Fe3Co3Pt2Ni2 (Pm)

The starting structure is that of CoFe (Pm-3m), with 2/5 of the Fe replaced by Pt and 2/5 of the Co replaced by Ni in one ordered arrangement.

How was it computed?
We optimised the atoms and lattice with plane-wave PBEsol in GPAW, keeping the symmetry. We then ran r2SCAN (VASP) and mBEEF (VASP) on the result.

Computing times, on virtual CPUs of a shared Intel Xeon server
Method | k-points | One run
PBEsol (GPAW) | 5×11×5 | 11 min on 8 CPUs
r2SCAN (VASP) | 5×11×5 | not given
mBEEF (VASP) | 5×11×5 | not given
One run is the wall time to compute the 10-atom cell from scratch, at fixed geometry with those k-points, plus any analysis of its bands, orbitals and charges, which differs between methods.

mBEEF is a meta-GGA that was fitted to molecules, solids and adsorption together. The density of states is a broadened average over interpolated bands, and can be 20% or more from the value at the Fermi level itself. The spins were started parallel, and another order may lie lower.

Where are the atoms?
The crystal is monoclinic (Pm). Its primitive cell in extended XYZ format, in Å:
10
Lattice="6.7853 0 0.2756 0 2.7309 0 0.2771 0 6.3915" pbc="T T T"
Fe 5.555 0 2.558
Fe 4.295 0 5.266
Fe 2.737 0 1.587
Co 3.767 1.365 3.36
Co 2.413 1.365 6.087
Co 0.749 1.365 1.975
Ni 4.525 1.365 0.797
Ni 6.187 1.365 4.471
Pt 6.961 0 6.605
Pt 1.654 0 3.965

What does the calculation predict?
Property | Method and value
Formation energy (eV/atom) | PBEsol gives −0.031
Spin moment per atom (μB) | PBEsol gives 1.55, r2SCAN gives 1.66, mBEEF gives 1.67
Volume per atom (Å³) | PBEsol gives 11.82
Density of states at E_F (states/eV per atom) | PBEsol gives 0.88, r2SCAN gives 0.62, mBEEF gives 0.56

It has no band gap in PBEsol, and the states at the Fermi level are mainly Co d, Ni d and Fe d. The machine-learned potential SevenNet-0 has no result, as it relaxes the parent to another structure.